Crystal record: Ti2RuCoSi2 (Pmn21)

The starting structure is that of TiCoSi (Pnma), with half of the Co replaced by Ru in one ordered arrangement.

How was it computed?
r2SCAN: meta-GGA DFT (our DFT code), gave the structure
HSE06: hybrid DFT (our DFT code), at the r2SCAN geometry
PBEsol: plane-wave DFT (our DFT code), relaxed for itself
PET-OMat-S: machine-learned potential, relaxed for itself

Computing times, on virtual CPUs of a shared AMD EPYC server
Method | k-points | One run
r2SCAN (our DFT code) | 8×5×4 | 1.7 min on 1 CPU
r2SCAN (VASP) | 8×5×4 | not given
PBEsol (our DFT code) | 8×5×4 | 65 s on 1 CPU
r2SCAN+rVV10 (our DFT code) | 8×5×4 | 58 s on 1 CPU
HSE06 (our DFT code) | 8×5×4 | 2 min on 4 CPUs
HSEsol (our DFT code) | 8×5×4 | 2 min on 4 CPUs
PET-OMat-S | n/a | under 1 s on 1 CPU
One run is the wall time to compute the 12-atom cell from scratch, at fixed geometry with those k-points, plus any analysis of its bands, orbitals and charges, which differs between methods.

The properties listed below are for a state with no moment on Co. HSE06 tends to make a metal's bands too wide and its moments too large, so a GGA is often nearer to measurement. The density of states is a broadened average over interpolated bands, and can be 20% or more from the value at the Fermi level itself.

What does the calculation predict?
Formation energy (eV/atom): r2SCAN gives −0.802, PBEsol gives −0.850, PET-OMat-S gives −0.799
Volume per atom (Å³): r2SCAN gives 13.66, PBEsol gives 13.47, PET-OMat-S gives 13.86
Bulk modulus (GPa): PBEsol gives 201, PET-OMat-S gives 183
Density of states within 0.4 eV of E_F (states/eV per atom): r2SCAN gives 0.63, HSE06 gives 0.44, PBEsol gives 0.70
Shear modulus (GPa): PBEsol gives 91, PET-OMat-S gives 80
Debye temperature from elasticity (K): PBEsol gives 528, PET-OMat-S gives 498
Highest phonon at Γ (cm⁻¹): PBEsol gives 451, PET-OMat-S gives 435

It has no band gap in r2SCAN, and the states at the Fermi level are mainly Ti d and Co d. It has none in HSE06 or HSEsol either.

What is known of its stability?
At 0 K, PBEsol finds no imaginary vibration at the zone centre.

Where are the atoms?
Orthorhombic, Pmn21 (No. 31), with a = 3.815 Å, b = 6.129 Å, c = 7.011 Å
Si 2a (0, 0.016, 0.116), 2a (0, 0.533, 0.383)
Ti 2a (0, 0.265, 0.691), 2a (0, 0.765, 0.806)
Co 2a (0, 0.907, 0.439)
Ru 2a (0, 0.399, 0.066)